Crystal record: NbRu2CN2 (Amm2)

NbRu2CN2 was derived from NbMo2CN2 (Amm2; itself made from MoN by substitution) by replacing Mo by Ru.

r2SCAN: meta-GGA DFT (our DFT code), gave the structure
PBEsol: plane-wave DFT (our DFT code), relaxed for itself

Computing times, on virtual CPUs of a shared AMD EPYC server
Method | k-points | One run
r2SCAN (our DFT code) | 14×13×13 | 2.4 min on 1 CPU
PBEsol (our DFT code) | 14×13×13 | 77 s on 1 CPU
SCAN (VASP) | 14×13×13 | not given
HSE06 (our DFT code) | 11×11×11 | 49 s on 8 CPUs
HISS+SOC (our DFT code) | 11×11×11 | 4.2 min on 16 CPUs
One run is the wall time to compute the 6-atom cell from scratch, at fixed geometry with those k-points, plus any analysis of its bands, orbitals and charges, which differs between methods.

A machine-learned potential finds that this structure, once disturbed, distorts and gains at least 175 meV per atom. The formation energy's elemental references include diamond-cubic C. The plasma energy is the unscreened one, from the bands' slopes on the Fermi surface, which was sampled on a fine grid of its own, and not on the k-mesh. It is not the plasmon's energy, which is shifted by transitions between bands. Among metals that have been measured, Drude fits to optical data mostly come within 10% of such values for simple and noble metals. They are up to about 40% lower for transition metals and their compounds, and lower still for strongly correlated ones. The mean over directions is a root mean square. The product ρλ of resistivity and mean free path follows from the Fermi surface alone, which was sampled on a fine grid of its own, and not on the k-mesh. It assumes one mean free path λ for all electrons, and gives neither ρ nor λ by itself. The smaller it is, the less resistivity a thin film's or wire's surfaces add. As a guide to real films it is rough: among metals that have been measured, fits to resistivity against thickness match it for some, and are larger for most, at times tenfold. The mean over directions is a harmonic one.

Method | Formation energy (eV/atom) | Volume per atom (Å³) | Drude plasma energy (mean over directions), in eV | Resistivity times mean free path, ρλ (mean over directions), in 10⁻¹⁶ Ω m²
r2SCAN | −0.034 | 10.19 | 3.04 | 15.7
PBEsol | −0.067 | 9.99 | 3.35 | 12.3

It has no band gap in r2SCAN, and the states at the Fermi level are mainly Ru d. It has none in HSE06 or HISS+SOC either.

At 0 K, PBEsol finds it unstable, with imaginary vibration at the zone centre (down to 328i cm⁻¹).

The crystal is orthorhombic (Amm2). Its primitive cell in POSCAR format:
NbRu2CN2
1.0
-2.8305 0 0
0 2.8948 0
0 -1.4474 -7.4631
C N Nb Ru
1 2 1 2
Direct
0.5 0.7716 0.5432
0.5 0.454 0.9081
0.5 0.1135 0.2271
0 0.0031 0.0063
0 0.3271 0.6543
0 0.6639 0.3278